Computed properties of Hf2Ni2SiGe3 (Amm2)

Hf2Ni2SiGe3 was derived from ZrNiSi2 (Cmcm) by replacing Zr by Hf, then replacing 75% of the Si by Ge in an ordered pattern.

Method
r2SCAN: meta-GGA DFT (our DFT code), gave the structure
HSE06: hybrid DFT (our DFT code), relaxed for itself
PBEsol: plane-wave DFT (our DFT code), relaxed for itself
HSE12s+SOC: hybrid DFT (our DFT code), at the r2SCAN geometry

Computing times, on virtual CPUs of a shared AMD EPYC server
Method | k-points | One run
r2SCAN (our DFT code) | 10×9×10 | 3.6 min on 1 CPU
r2SCAN (GPAW) | 10×9×10 | not given
PBEsol (our DFT code) | 10×9×10 | 3.6 min on 1 CPU
mBEEF (VASP) | 10×9×10 | not given
r2SCAN+rVV10 (our DFT code) | 10×9×10 | 2.1 min on 1 CPU
HSE12s+SOC (our DFT code) | 8×7×8 | 8.2 min on 16 CPUs
HSE06 (our DFT code) | 8×7×8 | 93 s on 8 CPUs
One run is the wall time to compute the 8-atom cell from scratch, at fixed geometry with those k-points, plus any analysis of its bands, orbitals and charges, which differs between methods.

The properties listed below are for a state with no moment on Ni. HSE06 tends to make a metal's bands too wide and its moments too large, so a GGA is often nearer to measurement. HSE12s+SOC tends to make a metal's bands too wide and its moments too large, so a GGA is often nearer to measurement. HSE12s is a refit of the screened hybrid HSE06, with more exact exchange of half the range. The density of states is a broadened average over interpolated bands, and can be 20% or more from the value at the Fermi level itself.

Properties
Property | Method and value
Formation energy (eV/atom) | r2SCAN gives −0.421, HSE06 gives −0.484, PBEsol gives −0.500
Volume per atom (Å³) | r2SCAN gives 15.35, HSE06 gives 15.31, PBEsol gives 15.16
Density of states at E_F (states/eV per atom) | r2SCAN gives 0.27, HSE06 gives 0.18, PBEsol gives 0.31, HSE12s+SOC gives 0.18

It has no band gap in r2SCAN. It has none in HSE12s+SOC or HSE06 either.

Stability
At 0 K, the machine-learned potential PET-OMat-S finds almost no stiffness against one strain.

Structure
The crystal is orthorhombic, Amm2 (No. 38), with a = 3.964 Å, b = 3.656 Å, c = 16.941 Å. Its sites are Ge 2a (0, 0, 0.5375), 2a (0, 0, 0.2557), 2b (1/2, 0, 0.7452); Si 2b (1/2, 0, 0.4605); Ni 2a (0, 0, 0.6685), 2b (1/2, 0, 0.3342); Hf 2a (0, 0, 0.9073), 2b (1/2, 0, 0.0909).